Relaxed structures: LaYAl2O6

In LaYAl2O6, every Y atom was replaced by Sc or Bi. Each began in the structure of LaYAl2O6, and the atoms and the lattice relaxed within its symmetry.

LaBiAl2O6 (I-42m), held on the lattice of LaYAl2O6, relaxed in PBEsol (VASP):
{"group": "I-42m", "cell": {"a": 5.257, "c": 7.538}, "sites": [["Al", "4d", 0, 0.5, 0.25], ["Bi", "2a", 0, 0, 0], ["La", "2b", 0, 0, 0.5], ["O", "4c", 0, 0.5, 0], ["O", "8i", 0.2128, 0.2128, 0.7537]]}
